Relaxed structures: Ga2Al5N7

The amount of C in Ga2Al5N7 was varied, by putting it in place of one N atom (site 2 of 4) in cells of 70, 28 and 14 atoms. In each cell the atoms and the lattice relaxed.

Ga2Al5N7 (Imm2), relaxed in LAK (VASP):
{"group": "Imm2", "cell": {"a": 3.132, "b": 21.934, "c": 4.421}, "sites": [["Al", "2b", 0, 0.5, 0.0011], ["Al", "4d", 0, 0.2152, 0.999], ["Al", "4d", 0, 0.3556, 0.9997], ["Ga", "4d", 0, 0.0724, 0.0004], ["N", "2a", 0, 0, 0.7399], ["N", "4d", 0, 0.146, 0.743], ["N", "4d", 0, 0.2856, 0.7463], ["N", "4d", 0, 0.428, 0.766]]}

Ga2Al5N7 (Imm2), relaxed in HISS (our DFT code):
{"group": "Imm2", "cell": {"a": 3.099, "b": 21.693, "c": 4.376}, "sites": [["Al", "2b", 0, 0.5, 0.0009], ["Al", "4d", 0, 0.215, 0.9993], ["Al", "4d", 0, 0.356, 0.9997], ["Ga", "4d", 0, 0.0723, 0.0003], ["N", "2a", 0, 0, 0.7426], ["N", "4d", 0, 0.1452, 0.7446], ["N", "4d", 0, 0.2856, 0.7471], ["N", "4d", 0, 0.4281, 0.7621]]}

C substituting for N (site 2 of 4) in Ga2Al5N7 (Imm2), 2.86% C, spin-polarized, relaxed in r2SCAN (our DFT code):
70
Lattice="-6.2503 -0.0043 4.4205 3.1255 -0.0019 8.8415 4.6926 10.8932 2.2065" pbc="T T T"
N 0.001 0.001 1.145
Al -1.562 0.007 2.202
Al 1.548 3.135 2.235
Al 1.555 6.209 2.228
N -1.566 1.593 3.255
N 1.553 1.559 3.27
N 1.591 4.67 3.345
N 1.561 7.728 3.35
Ga -3.13 1.582 4.421
Ga -0.004 1.582 4.427
Al 3.143 4.683 4.424
Al 0.004 7.743 4.425
Al 3.129 7.757 4.419
Al 0.058 4.687 4.479
N 3.137 6.225 5.54
N 0 9.325 5.463
N 3.13 9.336 5.464
N -3.127 -0.001 5.56
N -3.152 3.143 5.585
N 0.019 3.149 5.585
N -3.143 6.231 5.563
N 0.024 6.24 5.573
Al -4.687 -0.001 6.626
Al -1.567 3.133 6.628
Al 1.578 3.127 6.643
Al -1.563 6.207 6.628
Al 1.583 6.216 6.643
Ga -1.562 9.315 6.621
Ga 1.565 9.32 6.62
Ga 4.696 9.319 6.62
N -1.57 1.556 7.675
N 1.57 1.551 7.682
N -1.56 4.667 7.74
N 1.566 4.668 7.749
N 4.702 7.726 7.75
N -1.565 7.728 7.757
N 1.576 7.735 7.764
N 4.689 10.89 7.769
Ga -3.128 1.567 8.839
Ga -0.006 1.559 8.821
Ga 3.136 1.564 8.83
Al -0.004 4.681 8.821
Al 3.124 4.683 8.833
Al 0 7.761 8.822
Al 3.144 7.762 8.826
Al 3.126 10.888 8.828
Al 6.254 10.884 8.828
N -0.016 3.158 9.942
N -0.007 6.226 9.926
N 3.147 6.231 9.932
N 0.008 9.323 9.882
N 3.134 9.324 9.886
N 6.254 9.319 9.88
N 0.003 -0.004 9.982
N -3.119 3.158 9.974
N 3.134 3.161 9.958
Al -1.559 3.134 11.049
Al 1.552 3.129 10.979
Al -1.551 6.2 11.048
Al 1.572 6.213 10.972
Ga 1.569 9.307 11.038
Ga 4.695 9.309 11.046
N -1.556 1.558 12.092
N -1.586 4.663 12.167
C 1.565 4.685 12.243
N 1.568 7.693 12.177
N 1.568 10.877 12.189
Al 3.132 10.885 13.249
Al -0.058 4.668 13.313
Al 0.002 7.734 13.259

C substituting for N (site 2 of 4) in Ga2Al5N7 (Imm2), 2.86% C, spin-polarized, relaxed in PBEsol (our DFT code):
70
Lattice="-6.2596 -0.005 4.4236 3.1311 -0.0036 8.8489 4.6998 10.9067 2.2066" pbc="T T T"
N 0.001 0.001 1.143
Al -1.565 0.005 2.202
Al 1.55 3.138 2.236
Al 1.555 6.214 2.229
N -1.568 1.591 3.263
N 1.556 1.56 3.275
N 1.596 4.675 3.347
N 1.564 7.74 3.35
Ga -3.135 1.583 4.425
Ga -0.003 1.582 4.431
Al 3.149 4.687 4.426
Al 0.004 7.752 4.427
Al 3.134 7.766 4.421
Al 0.053 4.688 4.476
N 3.142 6.231 5.543
N 0 9.336 5.468
N 3.135 9.347 5.469
N -3.132 -0.003 5.562
N -3.156 3.143 5.587
N 0.02 3.147 5.589
N -3.147 6.237 5.566
N 0.024 6.246 5.576
Al -4.694 -0.002 6.631
Al -1.569 3.136 6.631
Al 1.581 3.129 6.648
Al -1.565 6.212 6.63
Al 1.586 6.221 6.647
Ga -1.565 9.326 6.624
Ga 1.568 9.33 6.624
Ga 4.703 9.33 6.623
N -1.572 1.557 7.684
N 1.574 1.552 7.692
N -1.561 4.672 7.745
N 1.569 4.673 7.755
N -1.567 7.74 7.759
N 1.579 7.746 7.767
N 4.709 7.738 7.753
N 4.697 10.902 7.772
Ga -3.132 1.568 8.845
Ga -0.005 1.56 8.829
Ga 3.141 1.564 8.839
Al -0.003 4.686 8.828
Al 3.128 4.687 8.841
Al 0 7.77 8.825
Al 3.15 7.771 8.831
Al 3.132 10.901 8.833
Al 6.263 10.896 8.834
N -0.015 3.157 9.95
N -0.009 6.234 9.931
N 3.153 6.239 9.939
N 0.008 9.334 9.891
N 3.139 9.335 9.896
N 6.264 9.33 9.891
N 0.003 -0.006 9.988
N -3.123 3.157 9.981
N 3.139 3.161 9.967
Al 1.555 3.135 10.996
Al 1.572 6.218 10.983
Ga 1.572 9.319 11.043
Al -1.56 3.136 11.058
Al -1.552 6.206 11.055
Ga 4.703 9.319 11.054
N -1.558 1.558 12.105
N -1.589 4.667 12.175
C 1.57 4.695 12.244
N 1.571 7.71 12.186
N 1.571 10.89 12.196
Al -0.052 4.67 13.315
Al 0.002 7.742 13.268
Al 3.137 10.896 13.258

C substituting for N (site 2 of 4) in Ga2Al5N7 (Imm2), 2.86% C, spin-polarized, relaxed in HISS (our DFT code):
70
Lattice="-6.2143 -0.0031 4.3954 3.1071 -0.0001 8.7907 4.6649 10.8289 2.196" pbc="T T T"
N 0.001 0.001 1.133
Al -1.553 0.009 2.19
Al 1.538 3.114 2.222
Al 1.546 6.175 2.22
N -1.557 1.586 3.238
N 1.544 1.549 3.256
N 1.581 4.643 3.328
N 1.551 7.688 3.331
Ga -3.111 1.574 4.394
Ga -0.004 1.573 4.399
Al 3.125 4.656 4.401
Al 0.003 7.701 4.402
Al 3.11 7.714 4.396
Al 0.063 4.662 4.463
N -0.001 9.272 5.438
N 3.111 9.283 5.439
N -3.109 0.001 5.522
N -0.005 -0.002 5.525
N -3.128 6.197 5.535
N 0.024 6.206 5.544
N 3.118 6.189 5.51
N -3.134 3.123 5.551
N 0.018 3.127 5.551
Al -4.66 0 6.588
Al -1.559 3.115 6.591
Al 1.568 3.107 6.605
Al -1.555 6.173 6.593
Al 1.573 6.183 6.609
Ga -1.554 9.263 6.585
Ga 1.555 9.267 6.583
Ga 4.667 9.266 6.582
N -1.562 1.547 7.635
N 1.561 1.543 7.642
N -1.552 4.641 7.696
N 1.556 4.642 7.706
N -1.556 7.689 7.713
N 1.566 7.695 7.72
N 4.674 7.686 7.705
Ga -3.11 1.558 8.788
Ga -0.007 1.551 8.769
Ga 3.119 1.555 8.777
Al -0.005 4.654 8.771
Al 3.105 4.655 8.783
Al -0.001 7.719 8.773
Al 3.126 7.72 8.777
Al 3.107 10.825 8.779
Al 6.217 10.821 8.778
N 0.007 9.27 9.833
N 3.115 9.271 9.837
N 6.218 9.267 9.83
N 0.003 -0.002 9.92
N -3.101 3.137 9.915
N -0.016 3.137 9.881
N 3.116 3.139 9.896
N -0.007 6.189 9.872
N 3.127 6.194 9.878
Al 1.544 3.106 10.907
Al 1.561 6.183 10.906
Al -1.55 3.116 10.986
Al -1.543 6.167 10.988
Ga 1.559 9.253 10.979
Ga 4.668 9.258 10.984
N -1.547 1.551 12.026
N -1.577 4.638 12.098
N 1.558 7.649 12.104
N 1.558 10.815 12.116
C 1.554 4.651 12.182
Al -0.064 4.646 13.246
Al 0.001 7.693 13.185
Al 3.113 10.823 13.173

C substituting for N (site 2 of 4) in Ga2Al5N7 (Imm2), 2.86% C, spin-polarized, relaxed in HSE06 (our DFT code):
70
Lattice="-6.2456 -0.0034 4.4181 3.1231 -0.001 8.8366 4.6884 10.883 2.2065" pbc="T T T"
N 0.001 0.001 1.142
Al -1.561 0.008 2.2
Al 1.546 3.133 2.234
Al 1.553 6.203 2.231
N -1.564 1.595 3.252
N 1.552 1.558 3.268
N 1.59 4.666 3.346
N 1.558 7.721 3.349
Ga -3.127 1.584 4.417
Ga -0.004 1.582 4.423
Al 3.141 4.68 4.423
Al 0.003 7.736 4.424
Al 3.126 7.75 4.418
Al 0.061 4.685 4.483
N 3.134 6.22 5.539
N -0.001 9.317 5.461
N 3.127 9.328 5.462
N -3.125 0.001 5.554
N -0.004 -0.002 5.557
N -3.15 3.142 5.582
N 0.019 3.146 5.583
N -3.143 6.227 5.564
N 0.024 6.236 5.574
Al -4.683 0 6.622
Al -1.566 3.132 6.625
Al 1.577 3.125 6.64
Al -1.563 6.202 6.627
Al 1.582 6.211 6.643
Ga -1.562 9.307 6.618
Ga 1.563 9.312 6.616
Ga 4.691 9.31 6.616
N -1.569 1.556 7.67
N 1.57 1.55 7.677
N -1.559 4.664 7.737
N 1.564 4.665 7.747
N 4.698 7.719 7.746
N -1.564 7.722 7.753
N 1.574 7.729 7.761
Ga -3.125 1.567 8.833
Ga -0.006 1.559 8.814
Ga 3.135 1.564 8.823
Al -0.005 4.678 8.816
Al 3.121 4.679 8.829
Al -0.001 7.754 8.817
Al 3.142 7.755 8.822
Al 3.123 10.879 8.823
Al 6.248 10.874 8.823
N -0.016 3.156 9.935
N -0.008 6.22 9.922
N 3.143 6.224 9.929
N 0.007 9.315 9.878
N 3.131 9.316 9.882
N 6.249 9.311 9.876
N 0.003 -0.003 9.974
N -3.117 3.156 9.969
N 3.132 3.158 9.95
Al -1.557 3.133 11.043
Al 1.552 3.127 10.967
Al -1.55 6.195 11.044
Al 1.569 6.209 10.963
Ga 1.567 9.297 11.033
Ga 4.692 9.301 11.04
N -1.554 1.558 12.084
N -1.585 4.661 12.162
C 1.563 4.678 12.244
N 1.566 7.683 12.17
N 1.566 10.868 12.181
Al 3.129 10.876 13.241
Al -0.062 4.669 13.312
Al 0.001 7.727 13.253

C substituting for N (site 2 of 4) in Ga2Al5N7 (Imm2), 7.14% C, spin-polarized, relaxed in r2SCAN (our DFT code):
28
Lattice="-3.1209 0.0261 -4.4385 -3.1271 0.0199 4.4429 1.4798 10.9216 2.2115" pbc="T T T"
Al -1.646 6.25 -2.21
N -4.654 1.577 -1.171
N -1.547 1.581 -1.163
N -1.6 4.702 -1.082
N -1.644 7.774 -1.088
N -1.627 10.945 -1.089
Ga -3.106 1.587 0.003
Al -3.221 7.807 -0.028
Al -0.085 7.804 -0.006
Al -3.189 10.94 -0.023
Al -3.135 4.673 0.064
Al -0.062 4.749 0.066
N -3.206 9.377 1.035
N -0.08 9.376 1.044
N 0.035 3.159 1.115
N -3.235 6.282 1.093
N -0.093 6.294 1.146
N -3.099 3.161 1.175
Al -4.677 0.037 2.216
Al -1.5 3.107 2.19
Al -4.673 3.179 2.239
Al -1.689 6.294 2.178
Ga -4.763 9.385 2.208
Ga -1.646 9.376 2.199
C -1.611 4.707 3.338
N -1.664 7.792 3.341
N -1.636 10.939 3.362
Ga -3.097 1.594 4.421

C substituting for N (site 2 of 4) in Ga2Al5N7 (Imm2), 7.14% C, spin-polarized, relaxed in HISS (our DFT code):
28
Lattice="-3.1006 0.0283 -4.4104 -3.1108 0.0188 4.4176 1.4676 10.8583 2.1935" pbc="T T T"
Al -1.639 6.216 -2.197
N -4.624 1.569 -1.157
N -1.536 1.572 -1.15
N -1.593 4.674 -1.073
N -1.637 7.735 -1.087
N -1.619 10.884 -1.091
Ga -3.085 1.577 0.005
Al -3.207 7.765 -0.032
Al -0.085 7.762 -0.01
Al -3.172 10.877 -0.025
Al -3.114 4.639 0.067
Al -0.067 4.724 0.072
N -3.19 9.324 1.031
N -0.082 9.324 1.039
N 0.036 3.137 1.107
N -3.224 6.243 1.079
N -0.098 6.263 1.138
N -3.077 3.138 1.17
Al -4.65 0.037 2.204
Al -1.484 3.079 2.175
Al -4.644 3.159 2.228
Al -1.687 6.265 2.157
Ga -4.737 9.333 2.192
Ga -1.639 9.323 2.182
C -1.614 4.686 3.314
N -1.66 7.752 3.312
N -1.629 10.876 3.333
Ga -3.078 1.583 4.395

C substituting for N (site 2 of 4) in Ga2Al5N7 (Imm2), 7.14% C, spin-polarized, relaxed in HSE06 (our DFT code):
28
Lattice="-3.1174 0.0285 -4.4341 -3.1263 0.0197 4.4405 1.4741 10.9115 2.2061" pbc="T T T"
Al -1.649 6.245 -2.209
N -4.648 1.578 -1.168
N -1.544 1.581 -1.161
N -1.602 4.698 -1.079
N -1.647 7.768 -1.09
N -1.629 10.937 -1.093
Ga -3.101 1.587 0.004
Al -3.225 7.801 -0.032
Al -0.088 7.798 -0.01
Al -3.19 10.931 -0.026
Al -3.131 4.666 0.066
Al -0.067 4.748 0.07
N -3.208 9.369 1.032
N -0.083 9.368 1.04
N 0.037 3.157 1.114
N -3.241 6.275 1.088
N -0.099 6.292 1.145
N -3.094 3.158 1.178
Al -4.674 0.038 2.215
Al -1.494 3.101 2.187
Al -4.669 3.178 2.239
Al -1.695 6.291 2.171
Ga -4.763 9.378 2.203
Ga -1.649 9.367 2.193
C -1.618 4.708 3.336
N -1.669 7.785 3.333
N -1.639 10.93 3.354
Ga -3.094 1.594 4.418

C substituting for N (site 2 of 4) in Ga2Al5N7 (Imm2), 14.3% C, relaxed in r2SCAN (our DFT code):
14
Lattice="-3.0882 0 0 0 0.0038 -4.5086 1.5441 -11.0241 -2.245" pbc="T T T"
N -1.544 -7.89 -5.595
Al 0 -7.935 -4.5
Al 0 -4.651 -4.51
Ga 0 -1.569 -4.525
N 0 -9.5 -3.435
C 0 -6.291 -3.418
N 0 -3.14 -3.366
N 0 -0.003 -3.358
Ga -1.544 -9.461 -2.262
Al -1.544 -3.146 -2.271
Al -1.544 -0.022 -2.272
Al -1.544 -6.284 -2.078
N -1.544 -1.576 -1.198
N -1.544 -4.65 -1.114

C substituting for N (site 2 of 4) in Ga2Al5N7 (Imm2), 14.3% C, relaxed in PBEsol (our DFT code):
14
Lattice="-3.0907 0 0 0 0.0045 -4.5143 1.5454 -11.0316 -2.2461" pbc="T T T"
N -1.545 -7.9 -5.603
Al 0 -7.939 -4.503
Al 0 -4.656 -4.515
Ga 0 -1.569 -4.532
N 0 -9.506 -3.435
C 0 -6.294 -3.417
N 0 -3.138 -3.371
N 0 -0.003 -3.365
Ga -1.545 -9.467 -2.263
Al -1.545 -3.148 -2.274
Al -1.545 -0.022 -2.276
Al -1.545 -6.289 -2.081
N -1.545 -1.577 -1.197
N -1.545 -4.651 -1.115

C substituting for N (site 2 of 4) in Ga2Al5N7 (Imm2), 14.3% C, relaxed in LAK (VASP):
14
Lattice="-3.1046 0 0 0 0.002 -4.5318 1.5523 -11.0743 -2.2609" pbc="T T T"
N -1.552 -7.914 -5.622
Ga 0 -1.586 -4.55
Al 0 -7.964 -4.528
Al 0 -4.68 -4.529
N 0 -9.539 -3.473
C 0 -6.323 -3.433
N 0 -3.171 -3.376
N 0 -0.003 -3.372
Ga -1.552 -9.494 -2.286
Al -1.552 -3.168 -2.281
Al -1.552 -0.023 -2.289
Al -1.552 -6.306 -2.086
N -1.552 -1.588 -1.217
N -1.552 -4.674 -1.112

C substituting for N (site 2 of 4) in Ga2Al5N7 (Imm2), 14.3% C, relaxed in HSE06 (our DFT code):
14
Lattice="-3.0791 0 0 0 -0.001 -4.5131 1.5396 -11.0387 -2.259" pbc="T T T"
N -1.54 -7.91 -5.614
Al 0 -7.962 -4.518
Al 0 -4.646 -4.516
Ga 0 -1.572 -4.531
N 0 -9.52 -3.453
C 0 -6.308 -3.453
N 0 -3.144 -3.371
N 0 -0.007 -3.367
Ga -1.54 -9.479 -2.28
Al -1.54 -3.144 -2.275
Al -1.54 -0.026 -2.277
Al -1.54 -6.288 -2.046
N -1.54 -1.58 -1.202
N -1.54 -4.652 -1.115
